Relaxed structures: TaSi3C4

Hydrostatic pressure was applied to TaSi3C4. The atoms and the lattice relaxed at each pressure.

TaSi3C4 (Amm2), at 3 GPa, relaxed in r2SCAN (VASP):
{"group": "Amm2", "cell": {"a": 3.133, "b": 6.383, "c": 8.98}, "sites": [["C", "2a", 0, 0, 0.0001], ["C", "2a", 0, 0, 0.4857], ["C", "4e", 0.5, 0.2326, 0.2571], ["Si", "2b", 0.5, 0, 0.1265], ["Si", "4d", 0, 0.2473, 0.8724], ["Ta", "2b", 0.5, 0, 0.6287]]}

TaSi3C4 (Amm2), at 3 GPa, relaxed in PBEsol (GPAW):
{"group": "Amm2", "cell": {"a": 3.127, "b": 6.373, "c": 8.987}, "sites": [["C", "2a", 0, 0, 0.0002], ["C", "2a", 0, 0, 0.4857], ["C", "4e", 0.5, 0.2338, 0.2569], ["Si", "2b", 0.5, 0, 0.1261], ["Si", "4d", 0, 0.2463, 0.8731], ["Ta", "2b", 0.5, 0, 0.6282]]}

TaSi3C4 (Amm2), at 6 GPa, relaxed in r2SCAN (VASP):
{"group": "Amm2", "cell": {"a": 3.121, "b": 6.355, "c": 8.938}, "sites": [["C", "2a", 0, 0, 0.0002], ["C", "2a", 0, 0, 0.4853], ["C", "4e", 0.5, 0.2324, 0.2573], ["Si", "2b", 0.5, 0, 0.1265], ["Si", "4d", 0, 0.247, 0.8724], ["Ta", "2b", 0.5, 0, 0.6287]]}

TaSi3C4 (Amm2), at 6 GPa, relaxed in PBEsol (GPAW):
{"group": "Amm2", "cell": {"a": 3.114, "b": 6.345, "c": 8.944}, "sites": [["C", "2a", 0, 0, 0.0003], ["C", "2a", 0, 0, 0.4852], ["C", "4e", 0.5, 0.2336, 0.257], ["Si", "2b", 0.5, 0, 0.1261], ["Si", "4d", 0, 0.246, 0.8731], ["Ta", "2b", 0.5, 0, 0.6282]]}

TaSi3C4 (Amm2), at 12 GPa, relaxed in r2SCAN (VASP):
{"group": "Amm2", "cell": {"a": 3.097, "b": 6.304, "c": 8.859}, "sites": [["C", "2a", 0, 0, 0.0004], ["C", "2a", 0, 0, 0.4844], ["C", "4e", 0.5, 0.232, 0.2575], ["Si", "2b", 0.5, 0, 0.1265], ["Si", "4d", 0, 0.2463, 0.8725], ["Ta", "2b", 0.5, 0, 0.6287]]}

TaSi3C4 (Amm2), at 12 GPa, relaxed in PBEsol (GPAW):
{"group": "Amm2", "cell": {"a": 3.091, "b": 6.294, "c": 8.865}, "sites": [["C", "2a", 0, 0, 0.0005], ["C", "2a", 0, 0, 0.4843], ["C", "4e", 0.5, 0.2333, 0.2572], ["Si", "2b", 0.5, 0, 0.1261], ["Si", "4d", 0, 0.2454, 0.8732], ["Ta", "2b", 0.5, 0, 0.6282]]}
